Tetragonal Ag12In2Sn from first principles

This crystal was derived from Ag4In (I4/m) by replacing 33.3% of the In by Sn in an ordered pattern.

r2SCAN: meta-GGA DFT (VASP), gave the structure
PBEsol: plane-wave DFT (VASP), relaxed for itself
PET-OMat-S: machine-learned potential, relaxed for itself

Computing times, on virtual CPUs of a shared AMD EPYC server
Method | k-points | One run
r2SCAN (VASP) | 6×6×6 | not given
r2SCAN (GPAW) | 6×6×6 | 55 min on 8 CPUs
PBEsol (VASP) | 6×6×6 | not given
SCAN+rVV10 (VASP) | 6×6×6 | not given
PET-OMat-S | n/a | under 1 s on 1 CPU
One run is the wall time to compute the 15-atom cell from scratch, at fixed geometry with those k-points, plus any analysis of its bands, orbitals and charges, which differs between methods.

The density of states is a broadened average over interpolated bands, and can be 20% or more from the value at the Fermi level itself.

{"space_group": "I4/m (No. 87)", "abc_angstrom": [6.596, 6.596, 12.596], "angles": [90, 90, 90], "sites": [["Ag", "8h", 0.3988, 0.1972, 0], ["Ag", "16i", 0.1019, 0.304, 0.1674], ["Sn", "2a", 0, 0, 0], ["In", "4e", 0, 0, 0.3343]]}

At 0 K, PET-OMat-S finds no imaginary vibration in a supercell of 60 atoms.

Formation energy (eV/atom): r2SCAN gives −0.022, PBEsol gives −0.050, PET-OMat-S gives −0.040
Volume per atom (Å³): r2SCAN gives 18.27, PBEsol gives 17.61, PET-OMat-S gives 18.89
Bulk modulus (GPa): PET-OMat-S gives 81
Density of states within 0.4 eV of E_F (states/eV per atom): r2SCAN gives 0.26, PBEsol gives 0.26

It has no band gap in r2SCAN.